Relaxed structures: Cd3Zn3S4Se2

One point defect at a time was put into Cd3Zn3S4Se2: Zn vacancy (site 3 of 3); Se vacancy (next to 1 Cd and 3 Zn); Cd vacancy (site 3 of 3). The perfect cell has 36 atoms. Its lattice was held, and the atoms relaxed.

Cd3Zn3S4Se2 (P3m1), relaxed in PBEsol (VASP):
{"group": "P3m1", "cell": {"a": 4.002, "c": 19.891}, "sites": [["Cd", "1b", "1/3", "2/3", 0.3503], ["Cd", "1c", "2/3", "1/3", 0.1615], ["Cd", "1c", "2/3", "1/3", 0.8247], ["S", "1a", 0, 0, 0.114], ["S", "1a", 0, 0, 0.6275], ["S", "1b", "1/3", "2/3", 0.4764], ["S", "1b", "1/3", "2/3", 0.7771], ["Se", "1c", "2/3", "1/3", 0.2928], ["Se", "1c", "2/3", "1/3", 0.9565], ["Zn", "1a", 0, 0, 0.5105], ["Zn", "1a", 0, 0, 0.9977], ["Zn", "1b", "1/3", "2/3", 0.6609]]}

A neutral Zn vacancy (site 3 of 3) in Cd3Zn3S4Se2 (P3m1), 36-atom cell, spin-polarized, relaxed in PBEsol (VASP):
{"group": "P31m", "cell": {"a": 6.932, "c": 19.891}, "sites": [["Cd", "3c", 0, 0.3329, 0.6497], ["Cd", "3c", 0, 0.6642, 0.1717], ["Cd", "3c", 0, 0.6833, 0.8435], ["S", "1a", 0, 0, 0.372], ["S", "1a", 0, 0, 0.8984], ["S", "2b", "1/3", "2/3", 0.3719], ["S", "2b", "1/3", "2/3", 0.885], ["S", "3c", 0, 0.3316, 0.2215], ["S", "3c", 0, 0.3334, 0.5238], ["Se", "3c", 0, 0.6666, 0.7091], ["Se", "3c", 0, 0.6737, 0.0412], ["Zn", "1a", 0, 0, 0.4885], ["Zn", "2b", "1/3", "2/3", 0.0021], ["Zn", "2b", "1/3", "2/3", 0.4884], ["Zn", "3c", 0, 0.3334, 0.3374]]}

A neutral Se vacancy (next to 1 Cd and 3 Zn) in Cd3Zn3S4Se2 (P3m1), 36-atom cell, relaxed in PBEsol (VASP):
35
Lattice="6.0036 3.4662 0 6.0036 -3.4662 0 0 0 -19.8914" pbc="T T T"
Zn 8.411 0.185 -19.862
Zn 6.043 3.015 -19.862
S 4.158 -0.095 -17.93
S 8.095 -0.073 -17.636
S 0.105 -0.049 -17.636
Cd 2.197 -1.173 -16.761
Cd 4.112 2.143 -16.761
Cd 6.022 -1.171 -16.681
Se 2.006 -1.158 -14.134
Se 6.003 -1.16 -14.078
Se 4.003 2.301 -14.134
Cd 2.017 1.141 -12.928
Cd 9.985 1.147 -12.924
Cd 5.996 1.17 -12.924
S 7.93 -2.272 -10.417
S 5.934 1.189 -10.407
S 9.938 1.192 -10.407
Zn 3.912 0.048 -9.676
Zn 7.934 0.036 -9.679
Zn 11.936 0.036 -9.679
S 11.904 0.038 -7.351
S 7.916 0.064 -7.351
S 3.852 0.082 -7.347
Zn 3.932 -2.223 -6.656
Zn 5.888 1.165 -6.656
Zn 7.826 -2.212 -6.571
S 3.998 -2.147 -4.349
S 5.855 1.07 -4.349
S 7.682 -2.129 -4.228
Cd 9.872 -1.061 -3.674
Cd 7.852 2.373 -3.674
Cd 5.753 -1.016 -2.701
Se 2.082 -1.148 -0.982
Se 4.032 2.23 -0.982
Zn 4.474 -0.277 -0.48

A neutral Cd vacancy (site 3 of 3) in Cd3Zn3S4Se2 (P3m1), 36-atom cell, spin-polarized, relaxed in PBEsol (VASP):
{"group": "P31m", "cell": {"a": 6.932, "c": 19.891}, "sites": [["Cd", "1a", 0, 0, 0.1749], ["Cd", "2b", "1/3", "2/3", 0.1721], ["Cd", "2b", "1/3", "2/3", 0.8467], ["Cd", "3c", 0, 0.6845, 0.6529], ["S", "3c", 0, 0.3042, 0.8806], ["S", "3c", 0, 0.3331, 0.3732], ["S", "3c", 0, 0.665, 0.2219], ["S", "3c", 0, 0.6671, 0.526], ["Se", "1a", 0, 0, 0.043], ["Se", "1a", 0, 0, 0.7225], ["Se", "2b", "1/3", "2/3", 0.0394], ["Se", "2b", "1/3", "2/3", 0.7095], ["Zn", "3c", 0, 0.3296, 0.9945], ["Zn", "3c", 0, 0.333, 0.4907], ["Zn", "3c", 0, 0.6661, 0.3387]]}
